Relaxed structures: LiNbO3

Superlattices of LiNbO3 and LiBiO3 were built with (0001) interfaces. Each has n planes of Nb and then n of Bi, and n was varied. Each stands free: its atoms and lattice relaxed, so the two kinds of layer share one in-plane lattice. The two pure crystals are given unstrained, in the same structure.

Li2NbBiO6 (R-3), 1 + 1 superlattice, relaxed in PBE (Quantum ESPRESSO):
{"group": "R-3", "cell": {"a": 5.266, "c": 14.459}, "sites": [["Bi", "3a", 0, 0, 0], ["Li", "6c", 0, 0, 0.2163], ["Nb", "3b", 0, 0, 0.5], ["O", "18f", 0.004, 0.368, 0.2433]]}
